Computed properties of InGa6N7 (R3m)

The starting structure is that of GaN (F-43m), with 1/7 of the Ga replaced by In in one ordered arrangement.

Method
The geometry is from r2SCAN (VASP, 520 eV cutoff) under symmetry constraints. Values from PBEsol (VASP) and the machine-learned potential PET-OMAD-S+D3(BJ) follow a separate relaxation.

Computing times, on virtual CPUs of a shared Intel Xeon server
Method | k-points | One run
r2SCAN (VASP) | 9×9×9 | 3.4 min on 8 CPUs
PBEsol (VASP) | 9×9×9 | 3.3 min on 4 CPUs
PET-OMAD-S+D3(BJ) | n/a | under 1 s on 1 CPU
One run is the wall time to compute the 14-atom cell from scratch, at fixed geometry with those k-points, plus any analysis of its bands, orbitals and charges, which differs between methods.

Structure
data_InGa6N7
_symmetry_space_group_name_H-M 'R3m'
_symmetry_Int_Tables_number 160
_cell_length_a 3.232
_cell_length_b 3.232
_cell_length_c 55.733
_cell_angle_alpha 90
_cell_angle_beta 90
_cell_angle_gamma 120
loop_
_atom_site_label
_atom_site_fract_x
_atom_site_fract_y
_atom_site_fract_z
N1 0 0 0.6828
N2 0 0 0.3953
N3 0 0 0.1084
N4 0 0 0.8215
N5 0 0 0.5345
N6 0 0 0.2477
N7 0 0 0.9607
Ga1 0 0 0.7172
Ga2 0 0 0.4303
Ga3 0 0 0.1433
Ga4 0 0 0.8564
Ga5 0 0 0.5695
Ga6 0 0 0.2827
In1 0 0 0.9998

Stability
At 0 K, PET-OMAD-S+D3(BJ) finds no imaginary vibration in a supercell of 56 atoms.

Properties
Property | r2SCAN | PBEsol | PET-OMAD-S+D3(BJ)
Band gap (eV) | 1.06 | 0.70 | n/a
Formation energy (eV/atom) | −0.552 | −0.497 | −0.555
Volume per atom (Å³) | 12.01 | 11.92 | 11.73
Bulk modulus (GPa) | n/a | n/a | 177
Harmonic-mean electron mass (m_e) | 0.150 | 0.126 | n/a
Harmonic-mean hole mass (m_e) | 0.58 | 0.51 | n/a

In r2SCAN the gap is direct; the valence edge is mainly N p; the conduction edge is mainly N s and Ga s. The tight-binding model GFN1-xTB disagrees on the volume per atom, giving 13.43 Å³.